Relaxed structures: Pd9Au2Ag

The amount of In in Pd9Au2Ag was varied, by putting it in place of one Au atom in cells of 48 and 24 atoms. In each cell the atoms and the lattice relaxed.

In substituting for Au in Pd9Au2Ag (P4/mmm), 12.5% In, relaxed in r2SCAN:
{"group": "I4mm", "cell": {"a": 7.929, "c": 23.717}, "sites": [["Ag", "2a", 0, 0, 0.2498], ["Ag", "2a", 0, 0, 0.7501], ["Ag", "4b", 0, 0.5, 0.2502], ["Au", "2a", 0, 0, 0.4165], ["Au", "2a", 0, 0, 0.5834], ["Au", "2a", 0, 0, 0.9168], ["Au", "4b", 0, 0.5, 0.0835], ["Au", "4b", 0, 0.5, 0.4163], ["In", "2a", 0, 0, 0.0835], ["Pd", "8c", 0.2498, 0.2498, 0.0837], ["Pd", "8c", 0.2498, 0.2498, 0.7501], ["Pd", "8c", 0.2499, 0.2499, 0.4162], ["Pd", "8d", 0, 0.2497, 0.8331], ["Pd", "8d", 0, 0.2497, 0.6672], ["Pd", "8d", 0, 0.2498, 0.3329], ["Pd", "8d", 0, 0.2499, 0.0001], ["Pd", "8d", 0, 0.2499, 0.4998], ["Pd", "8d", 0, 0.2501, 0.167]]}

In substituting for Au in Pd9Au2Ag (P4/mmm), 12.5% In, relaxed in PBEsol:
{"group": "I4mm", "cell": {"a": 7.861, "c": 23.496}, "sites": [["Ag", "2a", 0, 0, 0.2497], ["Ag", "2a", 0, 0, 0.7501], ["Ag", "4b", 0, 0.5, 0.2502], ["Au", "2a", 0, 0, 0.4164], ["Au", "2a", 0, 0, 0.5835], ["Au", "2a", 0, 0, 0.9167], ["Au", "4b", 0, 0.5, 0.0836], ["Au", "4b", 0, 0.5, 0.4162], ["In", "2a", 0, 0, 0.0836], ["Pd", "8c", 0.2498, 0.2498, 0.5836], ["Pd", "8c", 0.2498, 0.2498, 0.7501], ["Pd", "8c", 0.2499, 0.2499, 0.4162], ["Pd", "8d", 0, 0.2497, 0.6672], ["Pd", "8d", 0, 0.2497, 0.8331], ["Pd", "8d", 0, 0.2498, 0.3328], ["Pd", "8d", 0, 0.2499, 0.4998], ["Pd", "8d", 0, 0.2504, 0.9999], ["Pd", "8d", 0, 0.2506, 0.1672]]}

In substituting for Au in Pd9Au2Ag (P4/mmm), 25% In, relaxed in r2SCAN:
{"group": "I4mm", "cell": {"a": 5.601, "c": 23.804}, "sites": [["Ag", "2a", 0, 0, 0.0001], ["Ag", "2a", 0, 0, 0.4998], ["Au", "2a", 0, 0, 0.3333], ["Au", "2a", 0, 0, 0.6665], ["Au", "2a", 0, 0, 0.8337], ["In", "2a", 0, 0, 0.1666], ["Pd", "4b", 0, 0.5, 0.1664], ["Pd", "4b", 0, 0.5, 0.3338], ["Pd", "4b", 0, 0.5, 0.4998], ["Pd", "8c", 0.2497, 0.2497, 0.25], ["Pd", "8c", 0.2497, 0.2497, 0.083], ["Pd", "8c", 0.2499, 0.2499, 0.417]]}

In substituting for Au in Pd9Au2Ag (P4/mmm), 25% In, relaxed in PBEsol:
{"group": "I4mm", "cell": {"a": 5.55, "c": 23.62}, "sites": [["Ag", "2a", 0, 0, 0], ["Ag", "2a", 0, 0, 0.4997], ["Au", "2a", 0, 0, 0.3334], ["Au", "2a", 0, 0, 0.6664], ["Au", "2a", 0, 0, 0.8339], ["In", "2a", 0, 0, 0.1665], ["Pd", "4b", 0, 0.5, 0.1664], ["Pd", "4b", 0, 0.5, 0.3339], ["Pd", "4b", 0, 0.5, 0.4997], ["Pd", "8c", 0.2499, 0.2499, 0.5827], ["Pd", "8c", 0.2499, 0.2499, 0.7502], ["Pd", "8c", 0.25, 0.25, 0.417]]}
